Relaxed structures: NaAlP2S6

One point defect at a time was put into NaAlP2S6: Al-on-Na antisite; S vacancy (site 2 of 3); Na interstitial. The perfect cell has 40 atoms. Its lattice was held, and the atoms relaxed.

NaAlP2S6 (Fdd2), relaxed in r2SCAN+D4:
{"group": "Fdd2", "cell": {"a": 8.017, "b": 10.953, "c": 20.807}, "sites": [["Al", "8a", 0, 0, 0.6658], ["Na", "8a", 0, 0, 0.0003], ["P", "16b", 0.1122, 0.0591, 0.8254], ["S", "16b", 0.0071, 0.2224, 0.653], ["S", "16b", 0.0242, 0.2611, 0.9914], ["S", "16b", 0.0315, 0.2334, 0.8335]]}

A neutral Al-on-Na antisite in NaAlP2S6 (Fdd2), 40-atom cell, relaxed in r2SCAN:
{"group": "C2", "cell": {"a": 11.025, "b": 20.854, "c": 8.202, "beta": 90.0}, "sites": [["Al", "2a", 0, 0.3342, 0], ["Al", "2b", 0, 0.4982, 0.5], ["Al", "2b", 0, 0.8348, 0.5], ["Al", "4c", 0.2486, 0.0848, 0.752], ["Na", "2a", 0, 0.9985, 0], ["Na", "4c", 0.2487, 0.749, 0.7509], ["P", "4c", 0.0586, 0.1747, 0.8894], ["P", "4c", 0.06, 0.6746, 0.3906], ["P", "4c", 0.1891, 0.9244, 0.6437], ["P", "4c", 0.1916, 0.4242, 0.1367], ["S", "4c", 0.0097, 0.2587, 0.7795], ["S", "4c", 0.0122, 0.7587, 0.2805], ["S", "4c", 0.0147, 0.9157, 0.7182], ["S", "4c", 0.0176, 0.4161, 0.2132], ["S", "4c", 0.0281, 0.0973, 0.7469], ["S", "4c", 0.0293, 0.5974, 0.2463], ["S", "4c", 0.2213, 0.8478, 0.4989], ["S", "4c", 0.2239, 0.347, 0.9943], ["S", "4c", 0.2332, 0.1671, 0.9642], ["S", "4c", 0.2335, 0.6659, 0.468], ["S", "4c", 0.2348, 0.009, 0.5335], ["S", "4c", 0.239, 0.5088, 0.0278]]}

A neutral Al-on-Na antisite in NaAlP2S6 (Fdd2), 40-atom cell, relaxed in PBEsol:
{"group": "C2", "cell": {"a": 10.956, "b": 20.701, "c": 8.198, "beta": 90.0}, "sites": [["Al", "2a", 0, 0.3341, 0], ["Al", "2b", 0, 0.4986, 0.5], ["Al", "2b", 0, 0.8352, 0.5], ["Al", "4c", 0.2498, 0.0847, 0.7502], ["Na", "2a", 0, 0.9985, 0], ["Na", "4c", 0.2496, 0.749, 0.7502], ["P", "4c", 0.0593, 0.1742, 0.8892], ["P", "4c", 0.0598, 0.675, 0.3904], ["P", "4c", 0.1896, 0.4243, 0.1392], ["P", "4c", 0.1903, 0.9246, 0.6412], ["S", "4c", 0.0109, 0.2592, 0.779], ["S", "4c", 0.0117, 0.7597, 0.2789], ["S", "4c", 0.014, 0.4161, 0.2159], ["S", "4c", 0.0144, 0.9163, 0.7165], ["S", "4c", 0.0268, 0.5957, 0.251], ["S", "4c", 0.0286, 0.0963, 0.7447], ["S", "4c", 0.222, 0.8471, 0.4957], ["S", "4c", 0.2241, 0.3467, 0.996], ["S", "4c", 0.2353, 0.6664, 0.4665], ["S", "4c", 0.2357, 0.1665, 0.9642], ["S", "4c", 0.2373, 0.0097, 0.5299], ["S", "4c", 0.2374, 0.5096, 0.0294]]}

A neutral S vacancy (site 2 of 3) in NaAlP2S6 (Fdd2), 40-atom cell, relaxed in r2SCAN:
39
Lattice="8.2019 0 0 0 11.0247 0 0 5.5124 10.4269" pbc="T T T"
Na 4.108 5.535 0.047
Na 0.058 11.003 0.115
P 3.142 2.171 1.392
P 1.287 3.387 1.599
P 7.032 7.598 1.592
P 5.236 8.924 1.577
S 1.806 5.35 1.734
S 6.426 5.67 1.735
S 5.898 10.825 1.746
S 2.379 11.279 1.728
S 4.17 2.441 3.19
S 0.039 3.069 3.172
S 8.187 7.923 3.216
S 4.015 8.607 3.153
Al 0.021 5.478 3.42
Al 4.064 11.092 3.415
S 6.416 5.324 5.028
S 1.83 5.638 5.033
S 2.285 10.861 5.087
S 5.872 11.067 5.06
Na 5.962 8.157 5.201
Na 2.099 13.761 5.182
P 7.312 4.825 6.79
P 0.894 6.155 6.758
S 0.16 8.07 6.825
P 5.019 11.671 6.805
P 3.185 10.413 6.855
S 4.422 13.596 6.947
S 7.973 13.951 6.981
S 3.779 8.484 7.193
S 6.156 5.187 8.404
S 2.042 5.934 8.411
S 6.188 11.326 8.418
Al 1.759 8.371 8.47
S 1.977 10.765 8.459
Al 6.175 13.772 8.681
S 4.356 13.905 10.234
S 0.285 8.385 10.281
S 7.958 13.648 10.276

A neutral S vacancy (site 2 of 3) in NaAlP2S6 (Fdd2), 40-atom cell, relaxed in PBEsol:
39
Lattice="8.1979 0 0 0 10.9559 0 0 5.4779 10.3507" pbc="T T T"
Na 4.111 5.489 0.047
Na 0.046 10.931 0.11
P 3.114 2.152 1.352
P 1.264 3.364 1.591
P 7.025 7.547 1.586
P 5.225 8.867 1.561
S 1.789 5.333 1.722
S 6.417 5.615 1.737
S 5.88 10.778 1.726
S 2.362 11.19 1.708
S 4.173 2.438 3.135
S 3.992 8.554 3.136
S 0.017 3.04 3.17
S 8.185 7.883 3.213
Al 0.02 5.446 3.404
Al 4.059 11.022 3.384
S 6.411 5.29 4.985
S 1.841 5.602 4.98
S 2.284 10.791 5.036
S 5.873 11.003 4.994
Na 2.107 2.719 5.131
Na 5.96 8.107 5.162
P 7.317 4.796 6.749
P 0.906 6.122 6.713
P 5.025 11.604 6.749
S 0.183 8.043 6.775
P 3.191 10.346 6.809
S 4.434 13.537 6.889
S 7.98 13.848 6.942
S 3.793 8.417 7.154
S 6.15 5.161 8.364
S 2.06 5.889 8.37
Al 1.784 8.312 8.438
S 1.981 10.705 8.42
S 6.202 11.249 8.361
Al 6.178 13.684 8.615
S 4.347 13.813 10.137
S 0.253 8.34 10.197
S 7.961 13.553 10.192

A neutral S vacancy (site 2 of 3) in NaAlP2S6 (Fdd2), 40-atom cell, relaxed in r2SCAN+D4:
39
Lattice="8.017 0 0 0 10.9532 0 0 5.4766 10.4036" pbc="T T T"
Na 4.031 5.459 0.014
Na 0.048 10.932 0.083
P 3.083 2.15 1.371
P 1.243 3.366 1.591
P 6.885 7.545 1.591
P 5.094 8.858 1.566
S 1.789 5.319 1.734
S 6.261 5.626 1.744
S 5.772 10.753 1.734
S 2.292 11.203 1.727
S 3.884 8.54 3.147
S 4.104 2.437 3.169
S 0.018 3.036 3.176
S 0.003 7.884 3.224
Al 0.025 5.442 3.427
Al 3.971 11.02 3.411
S 6.233 5.28 5.022
S 1.844 5.606 5.027
S 5.788 10.997 5.038
S 2.192 10.789 5.074
Na 2.059 2.72 5.155
Na 5.809 8.097 5.175
P 0.898 6.122 6.745
P 7.142 4.796 6.779
S 0.143 8.028 6.805
P 3.103 10.351 6.836
P 4.929 11.6 6.778
S 4.315 13.518 6.925
S 7.83 13.861 6.979
S 3.724 8.437 7.195
S 5.996 5.164 8.398
S 2.027 5.897 8.409
S 1.908 10.718 8.444
S 6.086 11.244 8.396
Al 1.71 8.326 8.472
Al 6.042 13.681 8.673
S 4.211 13.801 10.205
S 0.217 8.345 10.26
S 7.825 13.551 10.259

A neutral Na interstitial in NaAlP2S6 (Fdd2), 40-atom cell, spin-polarized, relaxed in r2SCAN:
41
Lattice="8.2019 0 0 0 11.0247 0 0 5.5124 10.4269" pbc="T T T"
Na 0 11.025 0.062
P 2.954 2.114 1.566
P 1.143 3.4 1.554
P 7.059 7.624 1.554
P 5.248 8.911 1.566
S 1.802 5.341 1.691
S 6.399 5.684 1.691
S 5.856 10.834 1.749
S 2.345 11.216 1.749
S 4.088 2.499 3.219
S 8.162 3.071 3.176
S 0.04 7.953 3.176
S 4.114 8.526 3.219
Al 0 5.512 3.417
Na 4.101 5.512 3.509
Al 4.101 11.025 3.463
S 2.302 10.846 5.013
S 5.899 11.203 5.013
S 6.452 5.467 5.05
S 1.75 5.558 5.05
Na 6.26 8.389 5.273
Na 1.941 13.66 5.273
P 7.287 4.871 6.835
P 0.915 6.154 6.835
P 3.212 10.352 6.774
P 4.99 11.698 6.774
S 0.329 8.083 6.939
S 3.872 8.443 6.945
S 4.33 13.606 6.945
S 7.872 13.966 6.939
S 6.113 5.227 8.447
S 2.089 5.798 8.447
S 2.024 10.7 8.38
S 6.178 11.349 8.38
Al 2.082 8.259 8.66
Al 6.12 13.791 8.66
S 3.872 8.137 10.247
S 0.262 8.411 10.219
S 7.94 13.638 10.219
S 4.33 13.913 10.247
Na 4.101 11.025 10.292

A neutral Na interstitial in NaAlP2S6 (Fdd2), 40-atom cell, spin-polarized, relaxed in PBEsol:
41
Lattice="8.1979 0 0 0 10.9559 0 0 5.4779 10.3507" pbc="T T T"
Na 0 10.956 0.059
P 1.139 3.377 1.543
P 7.059 7.579 1.543
P 2.955 2.096 1.556
P 5.243 8.86 1.556
S 1.791 5.325 1.682
S 6.407 5.631 1.682
S 5.852 10.789 1.73
S 2.346 11.123 1.73
S 4.091 2.484 3.216
S 8.144 3.046 3.163
S 0.054 7.91 3.163
S 4.107 8.472 3.216
Al 0 5.478 3.389
Al 4.099 10.956 3.437
Na 4.099 5.478 3.478
S 6.446 5.445 5.003
S 1.751 5.511 5.003
S 2.294 10.764 4.959
S 5.904 11.147 4.959
Na 6.257 8.348 5.237
Na 1.941 13.563 5.237
P 3.208 10.284 6.725
P 4.99 11.628 6.725
P 7.281 4.84 6.789
P 0.917 6.116 6.789
S 0.34 8.055 6.885
S 3.872 8.37 6.901
S 4.326 13.542 6.901
S 7.858 13.857 6.885
S 2.011 10.641 8.333
S 6.187 11.271 8.333
S 6.097 5.197 8.4
S 2.101 5.759 8.4
Al 2.086 8.21 8.596
Al 6.112 13.702 8.596
S 0.255 8.363 10.124
S 7.943 13.548 10.124
S 3.879 8.085 10.159
Na 4.099 10.956 10.209
S 4.318 13.826 10.159

A neutral Na interstitial in NaAlP2S6 (Fdd2), 40-atom cell, spin-polarized, relaxed in r2SCAN+D4:
41
Lattice="8.017 0 0 0 10.9532 0 0 5.4766 10.4036" pbc="T T T"
Na 0 10.953 0.039
P 1.092 3.373 1.546
P 6.925 7.58 1.546
P 2.899 2.097 1.561
P 5.118 8.856 1.561
S 1.763 5.31 1.672
S 6.254 5.644 1.672
S 5.746 10.771 1.75
S 2.271 11.135 1.75
S 4.021 2.489 3.219
S 7.946 3.04 3.178
S 0.071 7.913 3.178
S 3.996 8.465 3.219
Al 0 5.477 3.419
Na 4.008 5.477 3.457
Al 4.008 10.953 3.466
S 6.269 5.434 5.044
S 1.748 5.519 5.044
S 2.203 10.771 5.003
S 5.814 11.136 5.003
Na 6.117 8.334 5.238
Na 1.9 13.572 5.238
P 7.108 4.839 6.823
P 0.909 6.114 6.823
P 3.123 10.284 6.759
P 4.894 11.623 6.759
S 0.302 8.035 6.93
S 3.804 8.384 6.933
S 4.213 13.522 6.933
S 7.715 13.871 6.93
S 5.945 5.203 8.438
S 2.072 5.75 8.438
S 1.949 10.641 8.371
S 6.068 11.265 8.371
Al 2.036 8.205 8.651
Al 5.981 13.701 8.651
S 3.831 8.081 10.227
S 0.204 8.35 10.193
S 7.813 13.557 10.193
S 4.186 13.825 10.227
Na 4.008 10.953 10.263
